Relaxed structures: Pd7BiAs2

One point defect at a time was put into Pd7BiAs2: Pd-on-As antisite; Pd vacancy (12-fold site); Pd vacancy (10-fold site). The perfect cell has 30 atoms. Its lattice was held, and the atoms relaxed.

A neutral Pd-on-As antisite in Pd7BiAs2 (Fmmm), 30-atom cell, relaxed in r2SCAN:
{"group": "Fmm2", "cell": {"a": 5.988, "b": 17.02, "c": 20.034}, "sites": [["As", "4a", 0, 0, 0.8389], ["As", "8c", 0, 0.1629, 0.9932], ["As", "8c", 0, 0.1657, 0.3424], ["Bi", "4a", 0, 0, 0.1655], ["Bi", "8c", 0, 0.1659, 0.6653], ["Pd", "4a", 0, 0, 0.491], ["Pd", "4a", 0, 0, 0.6649], ["Pd", "8b", 0.25, 0.25, 0.0609], ["Pd", "8b", 0.25, 0.25, 0.2738], ["Pd", "8b", 0.25, 0.25, 0.4183], ["Pd", "8c", 0, 0.1704, 0.1688], ["Pd", "16e", 0.2379, 0.0853, 0.9122], ["Pd", "16e", 0.2415, 0.0852, 0.0669], ["Pd", "16e", 0.2484, 0.0836, 0.2695]]}

A neutral Pd-on-As antisite in Pd7BiAs2 (Fmmm), 30-atom cell, relaxed in PBEsol:
{"group": "Fmm2", "cell": {"a": 5.934, "b": 16.904, "c": 19.882}, "sites": [["As", "4a", 0, 0, 0.8394], ["As", "8c", 0, 0.1632, 0.9928], ["As", "8c", 0, 0.1659, 0.3424], ["Bi", "4a", 0, 0, 0.1659], ["Bi", "8c", 0, 0.1661, 0.6655], ["Pd", "4a", 0, 0, 0.4915], ["Pd", "4a", 0, 0, 0.665], ["Pd", "8b", 0.25, 0.25, 0.0609], ["Pd", "8b", 0.25, 0.25, 0.2733], ["Pd", "8b", 0.25, 0.25, 0.418], ["Pd", "8c", 0, 0.1701, 0.1685], ["Pd", "16e", 0.2395, 0.085, 0.9126], ["Pd", "16e", 0.2413, 0.0852, 0.0668], ["Pd", "16e", 0.2489, 0.0836, 0.2695]]}

A neutral Pd vacancy (12-fold site) in Pd7BiAs2 (Fmmm), 30-atom cell, relaxed in r2SCAN:
{"group": "Fmmm", "cell": {"a": 5.988, "b": 17.02, "c": 20.034}, "sites": [["As", "8i", 0, 0, 0.1719], ["As", "16m", 0, 0.1671, 0.3256], ["Bi", "4b", 0, 0, 0.5], ["Bi", "8h", 0, 0.1616, 0], ["Pd", "8f", 0.25, 0.25, 0.25], ["Pd", "8h", 0, 0.1701, 0.5], ["Pd", "16j", 0.25, 0.25, 0.105], ["Pd", "16k", 0.25, 0.0829, 0.25], ["Pd", "32p", 0.248, 0.0836, 0.396]]}

A neutral Pd vacancy (12-fold site) in Pd7BiAs2 (Fmmm), 30-atom cell, relaxed in PBEsol:
{"group": "Fmmm", "cell": {"a": 5.934, "b": 16.904, "c": 19.882}, "sites": [["As", "8i", 0, 0, 0.1724], ["As", "16m", 0, 0.1672, 0.3253], ["Bi", "4b", 0, 0, 0.5], ["Bi", "8h", 0, 0.1608, 0], ["Pd", "8f", 0.25, 0.25, 0.25], ["Pd", "8h", 0, 0.17, 0.5], ["Pd", "16j", 0.25, 0.25, 0.1047], ["Pd", "16k", 0.25, 0.0829, 0.25], ["Pd", "32p", 0.2478, 0.0835, 0.3958]]}

A neutral Pd vacancy (10-fold site) in Pd7BiAs2 (Fmmm), 30-atom cell, relaxed in r2SCAN:
{"group": "F222", "cell": {"a": 5.988, "b": 17.02, "c": 20.034}, "sites": [["As", "8h", 0.25, 0.25, 0.5752], ["As", "16k", 0.2432, 0.0806, 0.0743], ["Bi", "4c", 0.25, 0.25, 0.25], ["Bi", "8i", 0.25, 0.084, 0.75], ["Pd", "4b", 0, 0, 0.5], ["Pd", "4d", 0.25, 0.25, 0.75], ["Pd", "8f", 0, 0.165, 0.5], ["Pd", "8f", 0, 0.1669, 0], ["Pd", "8g", 0, 0, 0.1465], ["Pd", "8g", 0, 0, 0.3557], ["Pd", "8i", 0.25, 0.0837, 0.25], ["Pd", "16k", 0.0013, 0.1667, 0.8558], ["Pd", "16k", 0.0049, 0.1658, 0.3568]]}

A neutral Pd vacancy (10-fold site) in Pd7BiAs2 (Fmmm), 30-atom cell, relaxed in PBEsol:
{"group": "F222", "cell": {"a": 5.934, "b": 16.904, "c": 19.882}, "sites": [["As", "8h", 0.25, 0.25, 0.5751], ["As", "16k", 0.241, 0.08, 0.0736], ["Bi", "4c", 0.25, 0.25, 0.25], ["Bi", "8i", 0.25, 0.0842, 0.75], ["Pd", "4b", 0, 0, 0.5], ["Pd", "4d", 0.25, 0.25, 0.75], ["Pd", "8f", 0, 0.1648, 0.5], ["Pd", "8f", 0, 0.1675, 0], ["Pd", "8g", 0, 0, 0.1472], ["Pd", "8g", 0, 0, 0.3558], ["Pd", "8i", 0.25, 0.0837, 0.25], ["Pd", "16k", 0.0011, 0.1667, 0.8557], ["Pd", "16k", 0.0057, 0.1656, 0.3569]]}
